Relaxed structures: Mo2B

In Mo2B, every Mo atom was replaced by Co, W or Re. Each began in the structure of Mo2B, and the atoms and the lattice relaxed within its symmetry.

Mo2B (I4/mcm), unstable to distortion according to a learned potential, relaxed in LDA (GPAW):
{"group": "I4/mcm", "cell": {"a": 5.464, "c": 4.699}, "sites": [["B", "4a", 0, 0, 0.25], ["Mo", "8h", 0.169, 0.331, 0.5]]}

W2B (I4/mcm), relaxed in LDA (GPAW):
{"group": "I4/mcm", "cell": {"a": 5.497, "c": 4.719}, "sites": [["B", "4a", 0, 0, 0.25], ["W", "8h", 0.17, 0.33, 0.5]]}

Re2B (I4/mcm), relaxed in LDA (GPAW):
{"group": "I4/mcm", "cell": {"a": 5.447, "c": 4.518}, "sites": [["B", "4a", 0, 0, 0.25], ["Re", "8h", 0.1647, 0.3353, 0.5]]}

Co2B (I4/mcm), held on the lattice of Mo2B, spin-polarized, relaxed in LDA (GPAW):
{"group": "I4/mcm", "cell": {"a": 5.464, "c": 4.699}, "sites": [["B", "4a", 0, 0, 0.25], ["Co", "8h", 0.1874, 0.3126, 0.5]]}
